Relaxed structures: HfTiSe2Te2

In HfTiSe2Te2, one Te atom in 8 (next to 3 Ti) was replaced by P or Sb. All runs used one cell of 24 atoms, in which the atoms and the lattice relaxed.

HfTiSe2Te2 (P3m1), relaxed in PBE+D3(BJ) (GPAW):
{"group": "P3m1", "cell": {"a": 3.68, "c": 12.573}, "sites": [["Hf", "1a", 0, 0, 0.5078], ["Se", "1b", "1/3", "2/3", 0.1237], ["Se", "1b", "1/3", "2/3", 0.6327], ["Te", "1c", "2/3", "1/3", 0.3544], ["Te", "1c", "2/3", "1/3", 0.8689], ["Ti", "1a", 0, 0, 0.0124]]}

P substituting for Te (next to 3 Ti) in HfTiSe2Te2 (P3m1), 1 in 8, relaxed in PBE+D3(BJ) (GPAW):
{"group": "P3m1", "cell": {"a": 7.324, "c": 12.417}, "sites": [["Hf", "1c", "2/3", "1/3", 0.5093], ["Hf", "3d", 0.1665, 0.333, 0.5088], ["P", "1a", 0, 0, 0.8942], ["Se", "1b", "1/3", "2/3", 0.1166], ["Se", "1b", "1/3", "2/3", 0.6353], ["Se", "3d", 0.3322, 0.1661, 0.6366], ["Se", "3d", 0.3383, 0.1691, 0.125], ["Te", "1a", 0, 0, 0.3527], ["Te", "3d", 0.0003, 0.5001, 0.3531], ["Te", "3d", 0.0011, 0.5005, 0.8645], ["Ti", "1c", "2/3", "1/3", 0.009], ["Ti", "3d", 0.1573, 0.3146, 0.0064]]}

Sb substituting for Te (next to 3 Ti) in HfTiSe2Te2 (P3m1), 1 in 8, relaxed in PBE+D3(BJ) (GPAW):
{"group": "P3m1", "cell": {"a": 7.332, "c": 12.56}, "sites": [["Hf", "1c", "2/3", "1/3", 0.5101], ["Hf", "3d", 0.1667, 0.3335, 0.508], ["Sb", "1a", 0, 0, 0.8621], ["Se", "1b", "1/3", "2/3", 0.1248], ["Se", "1b", "1/3", "2/3", 0.6335], ["Se", "3d", 0.3309, 0.1655, 0.6345], ["Se", "3d", 0.3336, 0.1668, 0.1237], ["Te", "1a", 0, 0, 0.354], ["Te", "3d", 0.5005, 0.001, 0.8677], ["Te", "3d", 0.5006, 0.0013, 0.3545], ["Ti", "1c", "2/3", "1/3", 0.0121], ["Ti", "3d", 0.1668, 0.3336, 0.0127]]}
